Relaxed structures from a DFT study of interstitial N in Si (Fd-3m)

They can include metastable forms and reference structures, such as a clean host or a free molecule. Learned potentials proposed many of the starting structures, and made any amorphous part.

A periodic cell (NSi54, charge -2, net moment 1 μB), relaxed in DD-RSH-CAM:
55
Lattice="8.1665 -8.1665 0 8.1665 0 8.1665 0 -8.1665 8.1665" pbc="T T T"
Si 7.502 -6.147 2.023
Si 4.744 -3.39 2.023
Si 2.157 -0.568 2.157
Si 8.846 -10.21 3.312
Si 6.126 -7.488 3.406
Si 3.399 -4.763 3.406
Si 7.508 -8.866 4.733
Si 10.092 -6.121 4.75
Si 2.022 -3.383 4.733
Si 4.762 -6.126 4.765
Si 7.491 -3.4 4.76
Si 4.768 -0.799 4.75
Si 8.883 -12.923 6.131
Si 6.134 -10.171 6.132
Si 11.561 -10.242 6.131
Si 3.398 -7.491 6.134
Si 8.814 -7.493 6.13
Si 6.127 -4.762 6.133
Si 10.262 -3.459 7.421
Si 7.428 -0.626 7.419
Si 7.479 -11.576 7.469
Si 4.747 -8.867 7.496
Si 10.214 -8.841 7.47
Si 2.022 -6.143 7.496
Si 7.505 -6.108 7.495
Si 4.779 -3.384 7.494
Si 12.929 -6.126 7.635
Si 11.564 -12.928 8.807
Si 8.847 -10.209 8.844
Si 6.128 -7.491 8.808
Si 8.857 -15.723 8.863
Si 6.141 -12.916 8.893
Si 3.336 -10.2 8.863
Si 14.358 -10.222 8.863
Si 11.551 -7.503 8.893
Si 8.832 -4.694 8.864
Si 4.765 -6.124 10.095
Si 10.215 -11.576 10.203
Si 12.951 -8.862 10.189
Si 7.479 -8.842 10.202
Si 10.191 -6.104 10.189
Si 7.364 -3.521 10.331
Si 8.808 -12.924 11.557
Si 6.133 -10.25 11.557
Si 11.558 -10.167 11.557
Si 8.886 -7.496 11.558
Si 11.786 -15.438 11.79
Si 14.068 -13.152 11.801
Si 12.928 -11.442 12.917
Si 10.201 -8.853 12.928
Si 7.61 -6.127 12.917
N 12.933 -14.288 12.994
Si 14.034 -15.392 14.036
Si 11.832 -13.185 14.035
Si 8.845 -10.211 14.314

A periodic cell (NSi54, atomic moments summing to 0.4 μB), relaxed in r2SCAN:
55
Lattice="8.1665 -8.1665 0 8.1665 0 8.1665 0 -8.1665 8.1665" pbc="T T T"
Si 7.492 -6.127 1.98
Si 4.764 -3.4 1.972
Si 2.043 -0.686 2.05
Si 6.149 -7.526 3.321
Si 3.356 -4.767 3.292
Si 8.894 -10.178 3.491
Si 4.677 -6.204 4.548
Si 7.561 -3.309 4.544
Si 7.486 -8.799 4.785
Si 10.166 -6.124 4.781
Si 2.109 -3.424 4.779
Si 4.783 -0.745 4.781
Si 5.846 -4.484 5.508
Si 8.866 -12.936 6.111
Si 6.122 -10.193 6.113
Si 3.413 -7.472 6.09
Si 11.725 -10.365 6.195
Si 8.722 -7.355 6.195
N 6.163 -4.794 7.172
Si 7.498 -11.563 7.446
Si 10.205 -8.839 7.397
Si 12.926 -6.134 7.446
Si 4.765 -8.826 7.464
Si 2.056 -6.131 7.467
Si 10.186 -3.402 7.466
Si 7.489 -0.701 7.469
Si 7.343 -5.981 7.693
Si 4.96 -3.602 7.704
Si 8.864 -15.673 8.825
Si 6.128 -12.932 8.793
Si 3.386 -10.191 8.817
Si 8.872 -10.195 8.788
Si 11.556 -7.506 8.789
Si 11.551 -12.99 8.905
Si 14.348 -10.197 8.91
Si 6.081 -7.505 8.902
Si 8.865 -4.721 8.905
Si 7.518 -8.835 10.143
Si 10.199 -6.153 10.146
Si 10.22 -11.548 10.163
Si 12.911 -8.855 10.163
Si 4.727 -6.175 10.29
Si 7.536 -3.368 10.294
Si 8.888 -12.95 11.49
Si 6.128 -10.153 11.455
Si 8.845 -7.482 11.546
Si 14.293 -12.935 11.581
Si 11.576 -10.213 11.556
Si 11.539 -15.702 11.654
Si 12.929 -11.568 12.926
Si 10.206 -8.847 12.899
Si 7.494 -6.133 12.924
Si 14.298 -15.673 14.28
Si 11.552 -12.926 14.282
Si 8.831 -10.221 14.256
